Relaxed structures: In3Cu5O4

Biaxial strain was applied to In3Cu5O4 in the (010) plane. Positive strain is tensile. Indices refer to the conventional cell of the ordered crystal (Cm). The atoms and the rest of the lattice relaxed, so that the only stress is the imposed one.

In3Cu5O4 (Cm), unstable to distortion according to a learned potential, relaxed in PBEsol (VASP):
{"group": "Cm", "cell": {"a": 5.908, "b": 6.165, "c": 10.24, "beta": 90.65}, "sites": [["Cu", "2a", 0.2239, 0, 0.2084], ["Cu", "2a", 0.2547, 0.5, 0.5833], ["Cu", "2a", 0.2713, 0, 0.5838], ["Cu", "4b", 0.0165, 0.2566, 0.3909], ["In", "2a", 0.1482, 0.5, 0.0873], ["In", "4b", 0.0168, 0.2357, 0.849], ["O", "2a", 0.0113, 0.5, 0.2868], ["O", "2a", 0.0115, 0, 0.4839], ["O", "2a", 0.0153, 0.5, 0.6943], ["O", "2a", 0.4972, 0.5, 0.0923]]}

In3Cu5O4 (Cm), -1% biaxial strain in the (010) plane, relaxed in PBEsol (VASP):
{"group": "Cm", "cell": {"a": 5.849, "b": 6.254, "c": 10.138, "beta": 90.65}, "sites": [["Cu", "2a", 0.2267, 0, 0.2092], ["Cu", "2a", 0.2532, 0.5, 0.5837], ["Cu", "2a", 0.2676, 0, 0.5842], ["Cu", "4b", 0.017, 0.2564, 0.3907], ["In", "2a", 0.1475, 0.5, 0.0861], ["In", "4b", 0.017, 0.234, 0.8489], ["O", "2a", 0.0088, 0, 0.4808], ["O", "2a", 0.0128, 0.5, 0.6963], ["O", "2a", 0.0165, 0.5, 0.289], ["O", "2a", 0.4991, 0.5, 0.0914]]}

In3Cu5O4 (Cm), -2% biaxial strain in the (010) plane, relaxed in PBEsol (VASP):
{"group": "Cm", "cell": {"a": 5.79, "b": 6.346, "c": 10.036, "beta": 90.65}, "sites": [["Cu", "2a", 0.2295, 0, 0.2101], ["Cu", "2a", 0.2518, 0.5, 0.5841], ["Cu", "2a", 0.2638, 0, 0.5846], ["Cu", "4b", 0.0172, 0.2562, 0.3906], ["In", "2a", 0.147, 0.5, 0.085], ["In", "4b", 0.0173, 0.2324, 0.8488], ["O", "2a", 0.0013, 0, 0.0902], ["O", "2a", 0.0061, 0, 0.4774], ["O", "2a", 0.0102, 0.5, 0.6984], ["O", "2a", 0.0214, 0.5, 0.2915]]}

In3Cu5O4 (Cm), -3% biaxial strain in the (010) plane, relaxed in PBEsol (VASP):
{"group": "Cm", "cell": {"a": 5.731, "b": 6.439, "c": 9.933, "beta": 90.65}, "sites": [["Cu", "2a", 0.2315, 0, 0.2111], ["Cu", "2a", 0.2513, 0.5, 0.5846], ["Cu", "2a", 0.2605, 0, 0.585], ["Cu", "4b", 0.0174, 0.2561, 0.3905], ["In", "2a", 0.146, 0.5, 0.084], ["In", "4b", 0.0174, 0.2309, 0.8486], ["O", "2a", 0.0032, 0, 0.0888], ["O", "2a", 0.0041, 0, 0.4738], ["O", "2a", 0.0082, 0.5, 0.7003], ["O", "2a", 0.0256, 0.5, 0.2942]]}

In3Cu5O4 (Cm), -3% biaxial strain in the (010) plane, relaxed in r2SCAN (GPAW):
{"group": "Cm", "cell": {"a": 5.742, "b": 6.49, "c": 10.005, "beta": 90.65}, "sites": [["Cu", "2a", 0.2308, 0, 0.2113], ["Cu", "2a", 0.2528, 0.5, 0.5845], ["Cu", "2a", 0.2614, 0, 0.5856], ["Cu", "4b", 0.0191, 0.2556, 0.3886], ["In", "2a", 0.1431, 0.5, 0.084], ["In", "4b", 0.0173, 0.2339, 0.8489], ["O", "2a", 0.0059, 0, 0.4729], ["O", "2a", 0.0098, 0.5, 0.7014], ["O", "2a", 0.0277, 0.5, 0.2923], ["O", "2a", 0.4958, 0.5, 0.093]]}

In3Cu5O4 (Cm), -3% biaxial strain in the (010) plane, other dimensions held, relaxed in PBEsol (VASP):
{"group": "Cm", "cell": {"a": 5.731, "b": 6.165, "c": 9.933, "beta": 90.65}, "sites": [["Cu", "2a", 0.2364, 0, 0.2108], ["Cu", "2a", 0.2454, 0.5, 0.5867], ["Cu", "2a", 0.2576, 0, 0.5863], ["Cu", "4b", 0.0206, 0.2569, 0.3892], ["In", "2a", 0.1499, 0.5, 0.0798], ["In", "4b", 0.0124, 0.2298, 0.8507], ["O", "2a", 0.0033, 0.5, 0.7013], ["O", "2a", 0.0063, 0, 0.09], ["O", "2a", 0.0362, 0.5, 0.2859], ["O", "2a", 0.499, 0.5, 0.4792]]}
